Relaxed structures: Cd2SSe

One point defect at a time was put into Cd2SSe: S vacancy (site 3 of 3); S interstitial. The perfect cell has 36 atoms. Its lattice was held, and the atoms relaxed.

A neutral S vacancy (site 3 of 3) in Cd2SSe (P3m1), 36-atom cell, relaxed in r2SCAN (VASP):
{"group": "P31m", "cell": {"a": 7.367, "c": 20.801}, "sites": [["Cd", "1a", 0, 0, 0.1596], ["Cd", "1a", 0, 0, 0.5038], ["Cd", "1a", 0, 0, 0.879], ["Cd", "2b", "1/3", "2/3", 0.1494], ["Cd", "2b", "1/3", "2/3", 0.5106], ["Cd", "2b", "1/3", "2/3", 0.8349], ["Cd", "3c", 0, 0.6607, 0.3307], ["Cd", "3c", 0, 0.6739, 0.6724], ["Cd", "3c", 0, 0.689, 0.9888], ["S", "1a", 0, 0, 0.6275], ["S", "2b", "1/3", "2/3", 0.6344], ["S", "2b", "1/3", "2/3", 0.9597], ["S", "3c", 0, 0.6747, 0.1129], ["Se", "1a", 0, 0, 0.2871], ["Se", "2b", "1/3", "2/3", 0.2798], ["Se", "3c", 0, 0.6624, 0.4598], ["Se", "3c", 0, 0.691, 0.8018]]}

A neutral S vacancy (site 3 of 3) in Cd2SSe (P3m1), 36-atom cell, relaxed in PBEsol (VASP):
{"group": "P31m", "cell": {"a": 7.302, "c": 20.647}, "sites": [["Cd", "1a", 0, 0, 0.1593], ["Cd", "1a", 0, 0, 0.5039], ["Cd", "1a", 0, 0, 0.8798], ["Cd", "2b", "1/3", "2/3", 0.1489], ["Cd", "2b", "1/3", "2/3", 0.5109], ["Cd", "2b", "1/3", "2/3", 0.8353], ["Cd", "3c", 0, 0.6605, 0.3307], ["Cd", "3c", 0, 0.6741, 0.6726], ["Cd", "3c", 0, 0.6905, 0.9883], ["S", "1a", 0, 0, 0.6276], ["S", "2b", "1/3", "2/3", 0.6348], ["S", "2b", "1/3", "2/3", 0.9596], ["S", "3c", 0, 0.6749, 0.1125], ["Se", "1a", 0, 0, 0.287], ["Se", "2b", "1/3", "2/3", 0.2794], ["Se", "3c", 0, 0.6622, 0.4597], ["Se", "3c", 0, 0.6925, 0.8021]]}

A neutral S interstitial in Cd2SSe (P3m1), 36-atom cell, relaxed in r2SCAN (VASP):
37
Lattice="0 7.3672 0 -6.3802 -3.6836 0 0 0 20.8012" pbc="T T T"
S -0.875 4.895 2.02
S -4.408 -2.384 2.425
S -2.072 1.153 2.472
Cd -2.564 3.469 3.307
Cd -3.932 -0.188 3.472
S -5.828 1.545 3.466
Cd -0.002 0.387 3.651
Se -2.177 3.687 5.917
Se -4.066 -0.018 6.12
Se -6.338 -3.488 6.253
Cd -6.329 1.259 6.514
Cd -2.11 1.374 7.168
Cd -4.12 4.951 7.16
Se -6.376 1.224 9.334
Se -2.115 1.268 9.766
Se -4.206 4.916 9.759
Cd -4.345 0.073 10.503
Cd -6.36 3.575 10.476
Cd -1.986 3.767 10.583
S -4.279 0.01 13.048
S -6.369 3.634 13.032
S -2.087 3.694 13.11
Cd -4.259 -2.458 13.734
Cd -2.115 1.202 13.725
Cd -6.358 1.228 13.908
Se -2.134 1.173 16.388
Se -4.268 4.893 16.397
Se -0.007 4.868 16.546
Cd -2.189 3.611 17.328
Cd -4.221 -0.048 17.388
Cd -0.002 0.005 17.354
S -4.208 -0.063 19.938
S -6.363 3.632 19.887
S -2.199 3.568 19.868
Cd 0 4.804 20.451
Cd -2.072 1.147 20.72
Cd -4.262 4.851 20.674

A neutral S interstitial in Cd2SSe (P3m1), 36-atom cell, relaxed in PBEsol (VASP):
37
Lattice="0 7.3023 0 -6.324 -3.6512 0 0 0 20.6474" pbc="T T T"
S -0.895 4.927 2.033
S -4.36 -2.362 2.393
S -2.034 1.146 2.444
Cd -2.536 3.435 3.272
Cd -3.877 -0.185 3.434
S -5.766 1.532 3.48
Cd -6.307 -3.25 3.637
Se -2.179 3.648 5.866
Se -4.031 -0.019 6.061
Se -6.298 -3.453 6.215
Cd -6.285 1.242 6.421
Cd -2.108 1.367 7.129
Cd -4.096 4.91 7.111
Se -6.32 1.217 9.233
Se -2.098 1.26 9.705
Se -4.169 4.877 9.69
Cd -4.319 0.079 10.425
Cd -6.303 3.537 10.396
Cd -1.959 3.745 10.504
S -4.239 0.008 12.949
S -6.311 3.601 12.933
S -2.066 3.661 13.01
Cd -2.094 1.191 13.62
Cd -4.219 4.864 13.631
Cd -6.299 1.215 13.801
Se -2.116 1.158 16.264
Se -4.226 4.847 16.275
Se -0.007 4.818 16.419
Cd -2.167 3.573 17.211
Cd -0.001 7.299 17.223
Cd -4.186 -0.051 17.269
S -2.172 3.529 19.731
S -6.307 3.58 19.737
S -4.174 -0.069 19.798
Cd 0 4.746 20.34
Cd -4.229 4.795 20.509
Cd -2.048 1.124 20.56
